Relaxed structures: K2PtF6

The amount of O in K2PtF6 was varied, by putting it in place of one F atom in cells of 27, 18 and 9 atoms. In each cell the atoms and the lattice relaxed.

K2PtF6 (P-3m1), relaxed in PBEsol (GPAW) (doubtful):
{"group": "P-3m1", "cell": {"a": 5.713, "c": 4.522}, "sites": [["F", "6i", 0.1658, 0.3316, 0.2287], ["K", "2d", "1/3", "2/3", 0.7189], ["Pt", "1a", 0, 0, 0]]}

K2PtF6 (P-3m1), relaxed in PBE (SIESTA):
{"group": "P-3m1", "cell": {"a": 5.903, "c": 4.757}, "sites": [["F", "6i", 0.1627, 0.3254, 0.2229], ["K", "2d", "1/3", "2/3", 0.724], ["Pt", "1a", 0, 0, 0]]}

O substituting for F in K2PtF6 (P-3m1), 5.56% O, spin-polarized, relaxed in PBEsol (GPAW) (doubtful):
27
Lattice="5.7063 -0.0023 4.5211 -2.8839 4.9567 4.5564 -2.8671 -4.9321 4.5406" pbc="T T T"
F -0.028 -1.631 3.509
F -1.437 0.834 3.506
F 1.4 0.835 3.518
Pt -0.022 0.007 4.546
F 4.279 -0.815 5.539
F -2.88 -3.298 5.567
F -1.444 -0.812 5.579
F 1.395 -0.816 5.581
F -0.02 1.645 5.584
F -1.475 4.141 5.62
K -0.02 -3.303 5.829
K -2.868 1.679 5.831
K 2.822 1.657 5.824
K -2.877 -1.626 7.824
K 2.826 -1.636 7.782
K -0.06 3.321 7.79
O 1.502 -4.161 7.97
F -0.025 -1.626 8.048
F 1.394 0.836 8.04
F 2.838 3.319 8.032
F -4.326 0.832 8.057
F -1.449 0.831 8.051
Pt 2.813 -4.92 9.025
Pt -0.022 0.015 9.081
F -1.434 -0.802 10.126
F 1.399 -0.803 10.116
F -0.022 1.65 10.121

O substituting for F in K2PtF6 (P-3m1), 5.56% O, spin-polarized, relaxed in PBE (SIESTA):
27
Lattice="5.8711 0.0178 4.7328 -2.9878 5.1329 4.8179 -2.9819 -5.087 4.7717" pbc="T T T"
F -0.04 -1.64 3.724
F -1.465 0.857 3.71
F 1.411 0.861 3.737
Pt -0.037 0.024 4.784
F -3.015 -3.42 5.795
F -1.482 -0.806 5.837
F 4.406 -0.798 5.754
F -0.038 1.686 5.845
F 1.393 -0.808 5.855
F -1.57 4.313 5.923
K -0.057 -3.398 6.077
K 2.882 1.743 6.139
K -2.98 1.751 6.12
K 2.884 -1.661 8.197
K -0.104 3.456 8.224
O 1.549 -4.302 8.347
K -3.001 -1.652 8.271
F -0.052 -1.631 8.504
F -4.508 0.857 8.53
F -1.498 0.862 8.484
F 1.382 0.87 8.487
F 2.915 3.473 8.491
Pt -0.056 0.041 9.551
F -1.492 -0.784 10.62
F 1.38 -0.78 10.623
F -0.064 1.705 10.607
Pt -0.123 0.073 14.278

O substituting for F in K2PtF6 (P-3m1), 8.33% O, spin-polarized, relaxed in PBEsol (GPAW) (doubtful):
18
Lattice="5.7237 -0.0122 -0.0289 -2.8725 4.9508 0.0289 -0.0473 0.0273 9.0933" pbc="T T T"
Pt 5.72 -0.01 -0.03
F -0.006 1.635 1.043
F 1.433 4.126 1.043
F -1.457 4.134 1.063
K 2.855 1.644 1.278
K -0.038 3.314 3.275
O 4.364 0.773 3.44
F 1.403 0.823 3.514
F 2.84 3.312 3.514
Pt 5.678 0.014 4.491
F -0.027 1.65 5.579
F -1.484 4.149 5.649
F 1.409 4.137 5.579
K 2.818 1.666 5.841
K -0.068 3.331 7.815
F 4.251 0.838 8.028
F 1.367 0.851 8.057
F 2.797 3.329 8.057

O substituting for F in K2PtF6 (P-3m1), 8.33% O, spin-polarized, relaxed in PBE (SIESTA):
18
Lattice="5.9015 -0.0007 -0.0754 -2.9514 5.1105 0.0754 -0.12 0.0693 9.5822" pbc="T T T"
F -0.023 1.671 1.064
F -1.54 4.296 1.144
F 1.492 4.294 1.064
K 2.924 1.719 1.299
K -0.047 3.433 3.496
O 4.541 0.785 3.554
F 1.441 0.828 3.755
F 2.953 3.448 3.755
Pt -3.009 5.143 4.836
F -0.074 1.697 5.818
F 1.444 4.325 5.818
F -1.585 4.322 6.012
K 2.854 1.759 6.148
K -0.15 3.493 8.276
F 4.326 0.909 8.434
F 1.299 0.918 8.525
F 2.805 3.526 8.525
Pt 5.76 0.081 9.506

O substituting for F in K2PtF6 (P-3m1), 16.7% O, spin-polarized, relaxed in PBEsol (GPAW) (doubtful):
9
Lattice="-0.0496 0.0286 4.5759 5.7324 -0.0228 -0.0607 -2.8859 4.9531 0.0607" pbc="T T T"
F -0.012 1.633 1.035
F 1.426 4.124 1.035
F -1.484 4.144 1.141
K 2.835 1.65 1.306
K -0.081 3.334 3.299
O 4.349 0.776 3.426
F 1.375 0.84 3.544
F 2.807 3.32 3.544
Pt 5.656 0.021 4.487

O substituting for F in K2PtF6 (P-3m1), 16.7% O, spin-polarized, relaxed in r2SCAN (VASP):
9
Lattice="-0.0312 0.018 4.5977 5.7914 -0.0145 -0.0374 -2.9083 5.0082 0.0374" pbc="T T T"
F -0.019 1.653 1.035
F 1.442 4.183 1.035
F -1.496 4.193 1.139
K 2.836 1.692 1.325
K -0.06 3.364 3.296
O 4.426 0.774 3.441
F 1.424 0.836 3.572
F 2.871 3.343 3.572
Pt 5.743 0.013 4.536

O substituting for F in K2PtF6 (P-3m1), 16.7% O, spin-polarized, relaxed in PBE (SIESTA):
9
Lattice="-0.1124 0.0649 4.8453 5.8988 -0.0071 -0.1415 -2.9556 5.105 0.1415" pbc="T T T"
F -0.047 1.675 1.02
F 1.469 4.301 1.02
F -1.575 4.308 1.318
K 2.873 1.74 1.363
O 4.488 0.807 3.508
K -0.129 3.473 3.545
F 1.379 0.867 3.82
F 2.883 3.47 3.82
Pt 5.769 0.068 4.671
